Relaxed structures: CdSnTe3

Films of CdSnTe3 with (11-20) faces were cut to different thicknesses. Each has the bulk's composition, and bare surfaces. The in-plane lattice was held at the bulk's, and all atoms relaxed.

The (11-20) surface of CdSnTe3 (R3m), 8.8 Å film, relaxed in PBE (VASP):
20
Lattice="9.5743 0.0001 0 -2.0165 7.3382 0 0 0 19.5908" pbc="T T F"
Te 8.703 3.13 5.684
Te 4.157 5.877 5.688
Te 3.333 1.979 6.146
Sn 0.036 6.535 6.13
Cd 7.46 0.835 6.92
Cd 6.465 4.499 7.067
Te 2.314 5.671 7.785
Sn 1.072 2.831 7.904
Te 5.165 2.198 8.252
Te 7.651 6.805 8.378
Te 8.659 3.136 11.213
Te 4.157 5.867 11.339
Sn 0.063 6.501 11.687
Te 3.322 2.002 11.806
Cd 7.473 0.83 12.524
Cd 6.452 4.504 12.671
Te 2.325 5.648 13.444
Sn 1.044 2.866 13.461
Te 5.165 2.208 13.903
Te 7.695 6.799 13.907
